Relaxed structures: HfSSe

In HfSSe, a fraction x of the Se atoms was replaced by Te. Every composition used one cell of 12 atoms with 4 of these sites, and the atoms and the lattice relaxed.

Hf4S4TeSe3 (P1), relaxed in PBE+D3(BJ) (VASP) (doubtful: it relaxed to a cell whose proportions differ from the given one's by over 8%):
12
Lattice="-3.9715 1.8338 -5.5159 6.9562 1.8442 -0.0974 2.9792 -3.6789 -5.6168" pbc="T T T"
Hf 1.725 -1.843 -9.753
S 6.431 0 -8.651
S 2.482 -0.004 -8.201
Hf 0.234 0.014 -7.02
Se 4.792 -1.832 -5.972
Se 4.779 1.841 -5.97
Se 1.152 1.834 -5.275
Te 1.38 -1.844 -5.158
Hf 5.655 0.003 -4.231
S 3.428 0.007 -3.056
S -0.491 -0.004 -2.586
Hf 4.216 1.823 -1.508

Hf2S2TeSe (P-1), relaxed in PBE+D3(BJ) (VASP) (doubtful: it relaxed to a cell whose proportions differ from the given one's by over 8%):
{"group": "P-1", "cell": {"a": 7.111, "b": 7.315, "c": 7.386, "alpha": 106.02, "beta": 103.46, "gamma": 118.43}, "sites": [["Hf", "2i", 0.2429, 0.7421, 0.5025], ["Hf", "2i", 0.2528, 0.7495, 0.9941], ["S", "2i", 0.2013, 0.4723, 0.6651], ["S", "2i", 0.3025, 0.0281, 0.8347], ["Se", "2i", 0.2195, 0.4627, 0.1619], ["Te", "2i", 0.2588, 0.0613, 0.3388]]}

Hf4S4Te3Se (P1), relaxed in PBE+D3(BJ) (VASP) (doubtful: it relaxed to a cell whose proportions differ from the given one's by over 8%):
12
Lattice="-4.1332 1.857 -5.5068 7.2508 1.8618 -0.1059 3.1151 -3.7204 -5.6148" pbc="T T T"
Hf 1.763 -1.843 -9.718
S 6.775 0 -8.667
S 2.538 -0.006 -8.182
Hf 0.297 -0.001 -7.049
Te 4.847 1.86 -6.131
Se 5.091 -1.858 -6.001
Te 1.365 -1.861 -5.116
Te 1.351 1.854 -5.112
Hf 5.91 -0.017 -4.217
S 3.668 0.002 -3.055
S -0.6 0.001 -2.592
Hf 4.391 1.859 -1.525

HfSTe (P-1), relaxed in r2SCAN+D3(BJ) (VASP):
{"group": "P-1", "cell": {"a": 3.805, "b": 6.531, "c": 7.258, "alpha": 111.59, "beta": 105.19, "gamma": 90.01}, "sites": [["Hf", "2i", 0.2497, 0.2359, 0.4993], ["S", "2i", 0.1459, 0.8249, 0.2919], ["Te", "2i", 0.3906, 0.6947, 0.7812]]}

HfSTe (started in P-1), relaxed in PBE+D3(BJ) (VASP) (doubtful: it relaxed to a cell whose proportions differ from the given one's by over 8%):
{"group": "C2/m", "cell": {"a": 13.787, "b": 3.745, "c": 6.453, "beta": 113.21}, "sites": [["Hf", "4i", 0.25, 0, 0.2362], ["S", "4i", 0.1403, 0, 0.8183], ["Te", "4i", 0.1036, 0.5, 0.297]]}
